Crystal record: Zn2CoSn (P63/mmc)

This crystal was modelled from Mg2CoSn (P63/mmc) by replacing Mg by Zn.

Method
We optimised the atoms and lattice with plane-wave PBEsol in VASP, keeping the symmetry. For comparison we relaxed it with the machine-learned potential SevenNet-l3i5 and r2SCAN (VASP).

Computing times, on virtual CPUs of a shared Intel Xeon server
Method | k-points | One run
PBEsol (VASP) | 10×10×5 | 93 s on 1 CPU
r2SCAN (VASP) | 10×10×5 | 2.2 min on 4 CPUs
MS-PBEl (VASP) | 10×10×5 | 10 min on 1 CPU
SevenNet-l3i5 | n/a | under 1 s on 1 CPU
One run is the wall time to compute the 8-atom cell from scratch, at fixed geometry with those k-points, plus any analysis of its bands, orbitals and charges, which differs between methods.

A machine-learned potential finds that this structure, once disturbed, distorts and gains at least 64 meV per atom. The properties listed below are for a state with no moment on Co. The density of states is a broadened average over interpolated bands, and can be 20% or more from the value at the Fermi level itself.

Structure
The crystal is hexagonal (P63/mmc). Its primitive cell in POSCAR format:
Zn2CoSn
1.0
-2.1127 3.6594 0
-2.1127 -3.6594 0
0 0 7.9434
Zn Co Sn
4 2 2
Direct
0.3333 0.6667 0.5635
0.6667 0.3333 0.4365
0.6667 0.3333 0.0635
0.3333 0.6667 0.9365
0.3333 0.6667 0.25
0.6667 0.3333 0.75
0 0 0.25
0 0 0.75

Stability
At 0 K, SevenNet-l3i5 finds it unstable against strain.

Properties
Property | Method and value
Formation energy (eV/atom) | PBEsol gives −0.026, SevenNet-l3i5 gives 0.005, r2SCAN gives 0.080
Volume per atom (Å³) | PBEsol gives 15.35, SevenNet-l3i5 gives 15.72, r2SCAN gives 15.60
Density of states at E_F (states/eV per atom) | PBEsol gives 0.36, r2SCAN gives 0.34

It has no band gap in PBEsol, and the states at the Fermi level are mainly Co d.